Relaxed structures: Hf4C2SbTe

In Hf4C2SbTe, one C atom in 8 was replaced by B, N or Si. All runs used one cell of 32 atoms, in which the atoms and the lattice relaxed.

Hf4C2SbTe (P-6m2), relaxed in PBEsol (VASP):
{"group": "P-6m2", "cell": {"a": 3.435, "c": 13.301}, "sites": [["C", "2h", "1/3", "2/3", 0.2526], ["Hf", "2g", 0, 0, 0.3406], ["Hf", "2i", "2/3", "1/3", 0.165], ["Sb", "1a", 0, 0, 0], ["Te", "1f", "2/3", "1/3", 0.5]]}

Hf4C2SbTe (P-6m2), relaxed in optPBE-vdW (VASP):
{"group": "P-6m2", "cell": {"a": 3.494, "c": 13.446}, "sites": [["C", "2i", "2/3", "1/3", 0.2523], ["Hf", "2g", 0, 0, 0.3397], ["Hf", "2h", "1/3", "2/3", 0.1648], ["Sb", "1a", 0, 0, 0], ["Te", "1d", "1/3", "2/3", 0.5]]}

Hf4C2SbTe (P-6m2), relaxed in rVV10 (our DFT code):
{"group": "P-6m2", "cell": {"a": 3.505, "c": 13.494}, "sites": [["C", "2i", "2/3", "1/3", 0.2522], ["Hf", "2g", 0, 0, 0.3395], ["Hf", "2h", "1/3", "2/3", 0.1647], ["Sb", "1a", 0, 0, 0], ["Te", "1d", "1/3", "2/3", 0.5]]}

Hf4C2SbTe (P-6m2), relaxed in r2SCAN+SOC (our DFT code):
{"group": "P-6m2", "cell": {"a": 3.475, "c": 13.325}, "sites": [["C", "2i", "2/3", "1/3", 0.2521], ["Hf", "2g", 0, 0, 0.3398], ["Hf", "2h", "1/3", "2/3", 0.164], ["Sb", "1a", 0, 0, 0], ["Te", "1d", "1/3", "2/3", 0.5]]}

Hf4C2SbTe (P-6m2), relaxed in HSE06 (our DFT code):
{"group": "P-6m2", "cell": {"a": 3.467, "c": 13.342}, "sites": [["C", "2i", "2/3", "1/3", 0.2522], ["Hf", "2g", 0, 0, 0.3405], ["Hf", "2h", "1/3", "2/3", 0.1641], ["Sb", "1a", 0, 0, 0], ["Te", "1d", "1/3", "2/3", 0.5]]}

Hf4C2SbTe (P-6m2), relaxed in HISS (our DFT code):
{"group": "P-6m2", "cell": {"a": 3.461, "c": 13.294}, "sites": [["C", "2i", "2/3", "1/3", 0.2522], ["Hf", "2g", 0, 0, 0.3404], ["Hf", "2h", "1/3", "2/3", 0.164], ["Sb", "1a", 0, 0, 0], ["Te", "1d", "1/3", "2/3", 0.5]]}

B substituting for C in Hf4C2SbTe (P-6m2), 1 in 8, relaxed in r2SCAN (our DFT code):
{"group": "P3m1", "cell": {"a": 6.956, "c": 13.431}, "sites": [["B", "1a", 0, 0, 0.253], ["C", "1a", 0, 0, 0.747], ["C", "3d", 0.0001, 0.5, 0.253], ["C", "3d", 0.5, 0.0001, 0.747], ["Hf", "1b", "1/3", "2/3", 0.166], ["Hf", "1b", "1/3", "2/3", 0.8337], ["Hf", "1c", "2/3", "1/3", 0.3406], ["Hf", "1c", "2/3", "1/3", 0.6596], ["Hf", "3d", 0.1666, 0.3331, 0.6596], ["Hf", "3d", 0.1685, 0.3371, 0.3418], ["Hf", "3d", 0.3331, 0.1666, 0.834], ["Hf", "3d", 0.3379, 0.1689, 0.1645], ["Sb", "1c", "2/3", "1/3", 0.9987], ["Sb", "3d", 0.167, 0.3341, 0.9993], ["Te", "1b", "1/3", "2/3", 0.5017], ["Te", "3d", 0.3339, 0.1669, 0.5007]]}

B substituting for C in Hf4C2SbTe (P-6m2), 1 in 8, relaxed in PBEsol (VASP):
{"group": "P3m1", "cell": {"a": 6.869, "c": 13.397}, "sites": [["B", "1a", 0, 0, 0.2532], ["C", "1a", 0, 0, 0.7468], ["C", "3d", 0, 0.5, 0.2531], ["C", "3d", 0.5, 0.0001, 0.7468], ["Hf", "1b", "1/3", "2/3", 0.1664], ["Hf", "1b", "1/3", "2/3", 0.8333], ["Hf", "1c", "2/3", "1/3", 0.341], ["Hf", "1c", "2/3", "1/3", 0.6593], ["Hf", "3d", 0.1665, 0.333, 0.6593], ["Hf", "3d", 0.169, 0.3379, 0.3423], ["Hf", "3d", 0.3331, 0.1666, 0.8335], ["Hf", "3d", 0.3384, 0.1692, 0.1649], ["Sb", "1c", "2/3", "1/3", 0.9987], ["Sb", "3d", 0.1669, 0.3339, 0.9994], ["Te", "1b", "1/3", "2/3", 0.5017], ["Te", "3d", 0.3338, 0.1669, 0.5006]]}

B substituting for C in Hf4C2SbTe (P-6m2), 1 in 8, relaxed in optPBE-vdW (VASP):
{"group": "P3m1", "cell": {"a": 6.987, "c": 13.548}, "sites": [["B", "1a", 0, 0, 0.2531], ["C", "1a", 0, 0, 0.7469], ["C", "3d", 0.0001, 0.5, 0.2531], ["C", "3d", 0.5, 0.0001, 0.747], ["Hf", "1b", "1/3", "2/3", 0.1666], ["Hf", "1b", "1/3", "2/3", 0.8331], ["Hf", "1c", "2/3", "1/3", 0.3403], ["Hf", "1c", "2/3", "1/3", 0.6599], ["Hf", "3d", 0.1666, 0.3331, 0.66], ["Hf", "3d", 0.1687, 0.3374, 0.3415], ["Hf", "3d", 0.3332, 0.1666, 0.8333], ["Hf", "3d", 0.3381, 0.169, 0.1652], ["Sb", "1c", "2/3", "1/3", 0.9986], ["Sb", "3d", 0.167, 0.3339, 0.9993], ["Te", "1b", "1/3", "2/3", 0.5018], ["Te", "3d", 0.3338, 0.1669, 0.5006]]}

B substituting for C in Hf4C2SbTe (P-6m2), 1 in 8, relaxed in rVV10 (our DFT code):
{"group": "P3m1", "cell": {"a": 7.008, "c": 13.597}, "sites": [["B", "1a", 0, 0, 0.2529], ["C", "1a", 0, 0, 0.747], ["C", "3d", 0.0001, 0.5, 0.253], ["C", "3d", 0.5, 0.0001, 0.747], ["Hf", "1b", "1/3", "2/3", 0.1664], ["Hf", "1b", "1/3", "2/3", 0.8333], ["Hf", "1c", "2/3", "1/3", 0.3401], ["Hf", "1c", "2/3", "1/3", 0.6601], ["Hf", "3d", 0.1666, 0.3331, 0.6601], ["Hf", "3d", 0.1684, 0.3368, 0.3412], ["Hf", "3d", 0.3332, 0.1666, 0.8335], ["Hf", "3d", 0.3375, 0.1688, 0.1651], ["Sb", "1c", "2/3", "1/3", 0.9987], ["Sb", "3d", 0.167, 0.3339, 0.9993], ["Te", "1b", "1/3", "2/3", 0.5017], ["Te", "3d", 0.3338, 0.1669, 0.5006]]}

B substituting for C in Hf4C2SbTe (P-6m2), 1 in 8, relaxed in r2SCAN+SOC (our DFT code):
{"group": "P3m1", "cell": {"a": 6.952, "c": 13.418}, "sites": [["B", "1a", 0, 0, 0.2528], ["C", "1a", 0, 0, 0.7472], ["C", "3d", 0, 0.5, 0.2528], ["C", "3d", 0.5, 0.0001, 0.7472], ["Hf", "1b", "1/3", "2/3", 0.1657], ["Hf", "1b", "1/3", "2/3", 0.834], ["Hf", "1c", "2/3", "1/3", 0.3403], ["Hf", "1c", "2/3", "1/3", 0.6599], ["Hf", "3d", 0.1666, 0.3331, 0.6598], ["Hf", "3d", 0.1686, 0.3371, 0.3416], ["Hf", "3d", 0.3331, 0.1666, 0.8343], ["Hf", "3d", 0.3378, 0.1689, 0.1643], ["Sb", "1c", "2/3", "1/3", 0.9987], ["Sb", "3d", 0.167, 0.3341, 0.9993], ["Te", "1b", "1/3", "2/3", 0.5017], ["Te", "3d", 0.3339, 0.1669, 0.5006]]}

B substituting for C in Hf4C2SbTe (P-6m2), 1 in 8, relaxed in HSE06 (our DFT code):
{"group": "P3m1", "cell": {"a": 6.935, "c": 13.445}, "sites": [["B", "1a", 0, 0, 0.2532], ["C", "1a", 0, 0, 0.7469], ["C", "3d", 0.0001, 0.5, 0.2532], ["C", "3d", 0.5, 0.0001, 0.7469], ["Hf", "1b", "1/3", "2/3", 0.1662], ["Hf", "1b", "1/3", "2/3", 0.8335], ["Hf", "1c", "2/3", "1/3", 0.3412], ["Hf", "1c", "2/3", "1/3", 0.659], ["Hf", "3d", 0.1666, 0.3331, 0.6589], ["Hf", "3d", 0.1686, 0.3373, 0.3424], ["Hf", "3d", 0.3331, 0.1666, 0.8338], ["Hf", "3d", 0.338, 0.169, 0.1647], ["Sb", "1c", "2/3", "1/3", 0.9987], ["Sb", "3d", 0.167, 0.334, 0.9993], ["Te", "1b", "1/3", "2/3", 0.5017], ["Te", "3d", 0.3339, 0.1669, 0.5007]]}

B substituting for C in Hf4C2SbTe (P-6m2), 1 in 8, relaxed in HISS (our DFT code):
{"group": "P3m1", "cell": {"a": 6.925, "c": 13.393}, "sites": [["B", "1a", 0, 0, 0.2532], ["C", "1a", 0, 0, 0.747], ["C", "3d", 0.0001, 0.5, 0.2531], ["C", "3d", 0.5, 0.0001, 0.747], ["Hf", "1b", "1/3", "2/3", 0.1659], ["Hf", "1b", "1/3", "2/3", 0.8337], ["Hf", "1c", "2/3", "1/3", 0.3411], ["Hf", "1c", "2/3", "1/3", 0.6591], ["Hf", "3d", 0.1666, 0.3331, 0.659], ["Hf", "3d", 0.1685, 0.3371, 0.3423], ["Hf", "3d", 0.3331, 0.1666, 0.834], ["Hf", "3d", 0.3378, 0.1689, 0.1645], ["Sb", "1c", "2/3", "1/3", 0.9987], ["Sb", "3d", 0.167, 0.3341, 0.9993], ["Te", "1b", "1/3", "2/3", 0.5017], ["Te", "3d", 0.3339, 0.1669, 0.5007]]}

N substituting for C in Hf4C2SbTe (P-6m2), 1 in 8, relaxed in r2SCAN (our DFT code):
{"group": "P3m1", "cell": {"a": 6.967, "c": 13.237}, "sites": [["C", "1a", 0, 0, 0.7486], ["C", "3d", 0, 0.5, 0.2514], ["C", "3d", 0.0002, 0.5001, 0.7487], ["Hf", "1b", "1/3", "2/3", 0.1624], ["Hf", "1b", "1/3", "2/3", 0.8377], ["Hf", "1c", "2/3", "1/3", 0.3396], ["Hf", "1c", "2/3", "1/3", 0.6607], ["Hf", "3d", 0.1666, 0.3332, 0.6606], ["Hf", "3d", 0.1672, 0.3343, 0.3385], ["Hf", "3d", 0.3334, 0.1667, 0.8373], ["Hf", "3d", 0.3345, 0.1673, 0.1634], ["N", "1a", 0, 0, 0.2513], ["Sb", "1c", "2/3", "1/3", 0.0014], ["Sb", "3d", 0.1659, 0.3318, 0.0008], ["Te", "1b", "1/3", "2/3", 0.4983], ["Te", "3d", 0.3328, 0.1664, 0.4994]]}

N substituting for C in Hf4C2SbTe (P-6m2), 1 in 8, relaxed in PBEsol (VASP):
{"group": "P3m1", "cell": {"a": 6.871, "c": 13.243}, "sites": [["C", "1a", 0, 0, 0.7479], ["C", "3d", 0.0001, 0.5001, 0.7479], ["C", "3d", 0.5, 0, 0.2521], ["Hf", "1b", "1/3", "2/3", 0.1642], ["Hf", "1b", "1/3", "2/3", 0.836], ["Hf", "1c", "2/3", "1/3", 0.3402], ["Hf", "1c", "2/3", "1/3", 0.6599], ["Hf", "3d", 0.1666, 0.3332, 0.3393], ["Hf", "3d", 0.1666, 0.3332, 0.6597], ["Hf", "3d", 0.3333, 0.1667, 0.165], ["Hf", "3d", 0.3334, 0.1667, 0.8359], ["N", "1a", 0, 0, 0.2518], ["Sb", "1c", "2/3", "1/3", 0.0014], ["Sb", "3d", 0.1662, 0.3325, 0.0006], ["Te", "1b", "1/3", "2/3", 0.4983], ["Te", "3d", 0.333, 0.1665, 0.4995]]}

N substituting for C in Hf4C2SbTe (P-6m2), 1 in 8, relaxed in optPBE-vdW (VASP):
{"group": "P3m1", "cell": {"a": 6.997, "c": 13.365}, "sites": [["C", "1a", 0, 0, 0.7483], ["C", "3d", 0.0002, 0.5001, 0.7484], ["C", "3d", 0.5, 0, 0.2516], ["Hf", "1b", "1/3", "2/3", 0.1636], ["Hf", "1b", "1/3", "2/3", 0.8365], ["Hf", "1c", "2/3", "1/3", 0.3393], ["Hf", "1c", "2/3", "1/3", 0.661], ["Hf", "3d", 0.1666, 0.3332, 0.6608], ["Hf", "3d", 0.167, 0.3339, 0.3383], ["Hf", "3d", 0.3333, 0.1667, 0.8363], ["Hf", "3d", 0.3342, 0.1671, 0.1644], ["N", "1a", 0, 0, 0.2514], ["Sb", "1c", "2/3", "1/3", 0.0015], ["Sb", "3d", 0.1661, 0.3322, 0.0007], ["Te", "1b", "1/3", "2/3", 0.4982], ["Te", "3d", 0.3329, 0.1664, 0.4994]]}

N substituting for C in Hf4C2SbTe (P-6m2), 1 in 8, relaxed in rVV10 (our DFT code):
{"group": "P3m1", "cell": {"a": 7.022, "c": 13.414}, "sites": [["C", "1a", 0, 0, 0.7484], ["C", "3d", 0.0001, 0.5001, 0.7485], ["C", "3d", 0.5, 0, 0.2516], ["Hf", "1b", "1/3", "2/3", 0.1635], ["Hf", "1b", "1/3", "2/3", 0.8366], ["Hf", "1c", "2/3", "1/3", 0.3391], ["Hf", "1c", "2/3", "1/3", 0.6612], ["Hf", "3d", 0.1666, 0.3331, 0.661], ["Hf", "3d", 0.1672, 0.3343, 0.3382], ["Hf", "3d", 0.3333, 0.1667, 0.8364], ["Hf", "3d", 0.3346, 0.1673, 0.1642], ["N", "1a", 0, 0, 0.2514], ["Sb", "1c", "2/3", "1/3", 0.0013], ["Sb", "3d", 0.1661, 0.3322, 0.0007], ["Te", "1b", "1/3", "2/3", 0.4983], ["Te", "3d", 0.3329, 0.1664, 0.4995]]}

N substituting for C in Hf4C2SbTe (P-6m2), 1 in 8, relaxed in r2SCAN+SOC (our DFT code):
{"group": "P3m1", "cell": {"a": 6.96, "c": 13.241}, "sites": [["C", "1a", 0, 0, 0.7486], ["C", "3d", 0, 0.5, 0.2514], ["C", "3d", 0.0002, 0.5001, 0.7487], ["Hf", "1b", "1/3", "2/3", 0.1625], ["Hf", "1b", "1/3", "2/3", 0.8375], ["Hf", "1c", "2/3", "1/3", 0.3395], ["Hf", "1c", "2/3", "1/3", 0.6607], ["Hf", "3d", 0.1666, 0.3332, 0.6607], ["Hf", "3d", 0.1671, 0.3343, 0.3384], ["Hf", "3d", 0.3334, 0.1667, 0.8372], ["Hf", "3d", 0.3345, 0.1672, 0.1635], ["N", "1a", 0, 0, 0.2512], ["Sb", "1c", "2/3", "1/3", 0.0014], ["Sb", "3d", 0.1659, 0.3319, 0.0008], ["Te", "1b", "1/3", "2/3", 0.4983], ["Te", "3d", 0.3328, 0.1664, 0.4994]]}

N substituting for C in Hf4C2SbTe (P-6m2), 1 in 8, relaxed in HSE06 (our DFT code):
{"group": "P3m1", "cell": {"a": 6.946, "c": 13.247}, "sites": [["C", "1a", 0, 0, 0.7487], ["C", "3d", 0, 0.5, 0.2513], ["C", "3d", 0.0002, 0.5001, 0.7488], ["Hf", "1b", "1/3", "2/3", 0.1622], ["Hf", "1b", "1/3", "2/3", 0.8379], ["Hf", "1c", "2/3", "1/3", 0.34], ["Hf", "1c", "2/3", "1/3", 0.6602], ["Hf", "3d", 0.1666, 0.3332, 0.6602], ["Hf", "3d", 0.1671, 0.3343, 0.339], ["Hf", "3d", 0.3334, 0.1667, 0.8375], ["Hf", "3d", 0.3344, 0.1672, 0.1631], ["N", "1a", 0, 0, 0.2511], ["Sb", "1c", "2/3", "1/3", 0.0014], ["Sb", "3d", 0.1659, 0.3317, 0.0008], ["Te", "1b", "1/3", "2/3", 0.4984], ["Te", "3d", 0.3328, 0.1664, 0.4994]]}

N substituting for C in Hf4C2SbTe (P-6m2), 1 in 8, relaxed in HISS (our DFT code):
{"group": "P3m1", "cell": {"a": 6.935, "c": 13.196}, "sites": [["C", "1a", 0, 0, 0.7488], ["C", "3d", 0, 0.5, 0.2512], ["C", "3d", 0.0002, 0.5001, 0.7489], ["Hf", "1b", "1/3", "2/3", 0.1618], ["Hf", "1b", "1/3", "2/3", 0.8382], ["Hf", "1c", "2/3", "1/3", 0.3399], ["Hf", "1c", "2/3", "1/3", 0.6603], ["Hf", "3d", 0.1666, 0.3332, 0.6603], ["Hf", "3d", 0.1674, 0.3347, 0.3389], ["Hf", "3d", 0.3334, 0.1667, 0.8378], ["Hf", "3d", 0.3348, 0.1674, 0.1627], ["N", "1a", 0, 0, 0.251], ["Sb", "1c", "2/3", "1/3", 0.0013], ["Sb", "3d", 0.1658, 0.3316, 0.0009], ["Te", "1b", "1/3", "2/3", 0.4984], ["Te", "3d", 0.3328, 0.1664, 0.4994]]}

Si substituting for C in Hf4C2SbTe (P-6m2), 1 in 8, relaxed in r2SCAN (our DFT code):
{"group": "P3m1", "cell": {"a": 7.06, "c": 13.329}, "sites": [["C", "1a", 0, 0, 0.7482], ["C", "3d", 0.5002, 0.0003, 0.7481], ["C", "3d", 0.5003, 0.0007, 0.2516], ["Hf", "1b", "1/3", "2/3", 0.1623], ["Hf", "1b", "1/3", "2/3", 0.8352], ["Hf", "1c", "2/3", "1/3", 0.3409], ["Hf", "1c", "2/3", "1/3", 0.6609], ["Hf", "3d", 0.1656, 0.3312, 0.6615], ["Hf", "3d", 0.18, 0.3601, 0.3443], ["Hf", "3d", 0.3322, 0.1661, 0.8357], ["Hf", "3d", 0.3587, 0.1794, 0.1587], ["Sb", "1c", "2/3", "1/3", 0.9936], ["Sb", "3d", 0.1672, 0.3344, 0.9992], ["Si", "1a", 0, 0, 0.252], ["Te", "1b", "1/3", "2/3", 0.5077], ["Te", "3d", 0.3343, 0.1672, 0.5006]]}

Si substituting for C in Hf4C2SbTe (P-6m2), 1 in 8, relaxed in PBEsol (VASP):
{"group": "P3m1", "cell": {"a": 6.971, "c": 13.3}, "sites": [["C", "1a", 0, 0, 0.7478], ["C", "3d", 0.5001, 0.0002, 0.7476], ["C", "3d", 0.5002, 0.0003, 0.2522], ["Hf", "1b", "1/3", "2/3", 0.1635], ["Hf", "1b", "1/3", "2/3", 0.8342], ["Hf", "1c", "2/3", "1/3", 0.3416], ["Hf", "1c", "2/3", "1/3", 0.6603], ["Hf", "3d", 0.1655, 0.3311, 0.6608], ["Hf", "3d", 0.1798, 0.3596, 0.3454], ["Hf", "3d", 0.3321, 0.166, 0.8346], ["Hf", "3d", 0.3595, 0.1797, 0.1593], ["Sb", "1c", "2/3", "1/3", 0.9931], ["Sb", "3d", 0.1672, 0.3344, 0.9992], ["Si", "1a", 0, 0, 0.2521], ["Te", "1b", "1/3", "2/3", 0.5079], ["Te", "3d", 0.3342, 0.1671, 0.5006]]}

Si substituting for C in Hf4C2SbTe (P-6m2), 1 in 8, relaxed in optPBE-vdW (VASP):
{"group": "P3m1", "cell": {"a": 7.092, "c": 13.447}, "sites": [["C", "1a", 0, 0, 0.7481], ["C", "3d", 0.5001, 0.0002, 0.7479], ["C", "3d", 0.5002, 0.0005, 0.2517], ["Hf", "1b", "1/3", "2/3", 0.163], ["Hf", "1b", "1/3", "2/3", 0.8343], ["Hf", "1c", "2/3", "1/3", 0.3409], ["Hf", "1c", "2/3", "1/3", 0.6612], ["Hf", "3d", 0.1655, 0.331, 0.6619], ["Hf", "3d", 0.1803, 0.3606, 0.3441], ["Hf", "3d", 0.3322, 0.1661, 0.8348], ["Hf", "3d", 0.3598, 0.1799, 0.1595], ["Sb", "1c", "2/3", "1/3", 0.9932], ["Sb", "3d", 0.1671, 0.3342, 0.9992], ["Si", "1a", 0, 0, 0.252], ["Te", "1b", "1/3", "2/3", 0.5081], ["Te", "3d", 0.3342, 0.1671, 0.5006]]}

Si substituting for C in Hf4C2SbTe (P-6m2), 1 in 8, relaxed in rVV10 (our DFT code):
{"group": "P3m1", "cell": {"a": 7.115, "c": 13.493}, "sites": [["C", "1a", 0, 0, 0.7482], ["C", "3d", 0.5001, 0.0002, 0.748], ["C", "3d", 0.5003, 0.0005, 0.2517], ["Hf", "1b", "1/3", "2/3", 0.1628], ["Hf", "1b", "1/3", "2/3", 0.8345], ["Hf", "1c", "2/3", "1/3", 0.3408], ["Hf", "1c", "2/3", "1/3", 0.6613], ["Hf", "3d", 0.1655, 0.3311, 0.662], ["Hf", "3d", 0.1801, 0.3603, 0.3438], ["Hf", "3d", 0.3322, 0.1661, 0.8349], ["Hf", "3d", 0.3595, 0.1797, 0.1595], ["Sb", "1c", "2/3", "1/3", 0.9933], ["Sb", "3d", 0.1671, 0.3342, 0.9992], ["Si", "1a", 0, 0, 0.2518], ["Te", "1b", "1/3", "2/3", 0.508], ["Te", "3d", 0.3341, 0.1671, 0.5006]]}

Si substituting for C in Hf4C2SbTe (P-6m2), 1 in 8, relaxed in r2SCAN+SOC (our DFT code):
{"group": "P3m1", "cell": {"a": 7.056, "c": 13.319}, "sites": [["C", "1a", 0, 0, 0.7483], ["C", "3d", 0.5001, 0.0003, 0.7482], ["C", "3d", 0.5003, 0.0007, 0.2515], ["Hf", "1b", "1/3", "2/3", 0.1621], ["Hf", "1b", "1/3", "2/3", 0.8353], ["Hf", "1c", "2/3", "1/3", 0.3408], ["Hf", "1c", "2/3", "1/3", 0.661], ["Hf", "3d", 0.1656, 0.3312, 0.6616], ["Hf", "3d", 0.1801, 0.3602, 0.3441], ["Hf", "3d", 0.3322, 0.1661, 0.8358], ["Hf", "3d", 0.3589, 0.1794, 0.1586], ["Sb", "1c", "2/3", "1/3", 0.9935], ["Sb", "3d", 0.1672, 0.3343, 0.9992], ["Si", "1a", 0, 0, 0.2519], ["Te", "1b", "1/3", "2/3", 0.5077], ["Te", "3d", 0.3343, 0.1672, 0.5006]]}

Si substituting for C in Hf4C2SbTe (P-6m2), 1 in 8, relaxed in HSE06 (our DFT code):
{"group": "P3m1", "cell": {"a": 7.038, "c": 13.342}, "sites": [["C", "1a", 0, 0, 0.7481], ["C", "3d", 0.5001, 0.0003, 0.7481], ["C", "3d", 0.5003, 0.0005, 0.2517], ["Hf", "1b", "1/3", "2/3", 0.1624], ["Hf", "1b", "1/3", "2/3", 0.8352], ["Hf", "1c", "2/3", "1/3", 0.3414], ["Hf", "1c", "2/3", "1/3", 0.6604], ["Hf", "3d", 0.1656, 0.3312, 0.661], ["Hf", "3d", 0.1798, 0.3596, 0.3448], ["Hf", "3d", 0.3322, 0.1661, 0.8357], ["Hf", "3d", 0.3586, 0.1793, 0.1587], ["Sb", "1c", "2/3", "1/3", 0.9937], ["Sb", "3d", 0.1671, 0.3342, 0.9993], ["Si", "1a", 0, 0, 0.252], ["Te", "1b", "1/3", "2/3", 0.5075], ["Te", "3d", 0.3342, 0.1671, 0.5006]]}

Si substituting for C in Hf4C2SbTe (P-6m2), 1 in 8, relaxed in HISS (our DFT code):
{"group": "P3m1", "cell": {"a": 7.028, "c": 13.289}, "sites": [["C", "1a", 0, 0, 0.7482], ["C", "3d", 0.5001, 0.0003, 0.7482], ["C", "3d", 0.5004, 0.0007, 0.2516], ["Hf", "1b", "1/3", "2/3", 0.162], ["Hf", "1b", "1/3", "2/3", 0.8355], ["Hf", "1c", "2/3", "1/3", 0.3412], ["Hf", "1c", "2/3", "1/3", 0.6605], ["Hf", "3d", 0.1656, 0.3313, 0.6611], ["Hf", "3d", 0.1797, 0.3595, 0.3446], ["Hf", "3d", 0.3323, 0.1661, 0.8361], ["Hf", "3d", 0.3583, 0.1791, 0.1584], ["Sb", "1c", "2/3", "1/3", 0.9938], ["Sb", "3d", 0.1671, 0.3342, 0.9993], ["Si", "1a", 0, 0, 0.2519], ["Te", "1b", "1/3", "2/3", 0.5074], ["Te", "3d", 0.3343, 0.1671, 0.5006]]}
